Computed properties of Rh4NiZn (C2/m)

The starting structure is a calculated one from the Alexandria database (agm005812742).

The geometry is from r2SCAN (our DFT code, 500 eV cutoff) under symmetry constraints. Single-point runs followed with the hybrid HSE06 (our DFT code). Values from PBEsol (our DFT code) and the machine-learned potential PET-OMat-S follow a separate relaxation.

Computing times, on virtual CPUs of a shared AMD EPYC server
Method | k-points | One run
r2SCAN (our DFT code) | 9×9×8 | 84 s on 1 CPU
r2SCAN (VASP) | 9×9×8 | not given
PBEsol (our DFT code) | 9×9×8 | 57 s on 1 CPU
r2SCAN+rVV10 (our DFT code) | 9×9×8 | 52 s on 1 CPU
HSE06 (our DFT code) | 9×9×8 | 87 s on 8 CPUs
PET-OMat-S | n/a | under 1 s on 1 CPU
One run is the wall time to compute the 6-atom cell from scratch, at fixed geometry with those k-points, plus any analysis of its bands, orbitals and charges, which differs between methods.

The properties listed below are for a state with no moment on Ni. HSE06 tends to make a metal's bands too wide and its moments too large, so a GGA is often nearer to measurement. The density of states is a broadened average over interpolated bands, and can be 20% or more from the value at the Fermi level itself.

The crystal is monoclinic (C2/m). Its primitive cell in extended XYZ format, in Å:
6
Lattice="2.2906 -3.9535 0.0052 2.2906 3.9535 0.0052 -1.4334 0 4.354" pbc="T T T"
Ni 0 0 0
Zn 1.574 0 2.182
Rh 2.291 -1.317 0.005
Rh 2.291 1.317 0.005
Rh 1.574 -2.649 2.182
Rh 1.574 2.649 2.182

At 0 K, PBEsol finds no imaginary vibration at the zone centre.

Property | r2SCAN | HSE06 | PBEsol | PET-OMat-S
Formation energy (eV/atom) | −0.068 | n/a | −0.059 | −0.069
Volume per atom (Å³) | 13.15 | n/a | 12.97 | 13.53
Bulk modulus (GPa) | n/a | n/a | 249 | 201
Density of states at E_F (states/eV per atom) | 1.38 | 0.82 | 1.44 | n/a
Shear modulus (GPa) | n/a | n/a | 107 | 92
Debye temperature from elasticity (K) | n/a | n/a | 433 | 405
Highest phonon at Γ (cm⁻¹) | n/a | n/a | 251 | 239

It has no band gap in r2SCAN, and the states at the Fermi level are mainly Rh d. It has none in HSE06 either.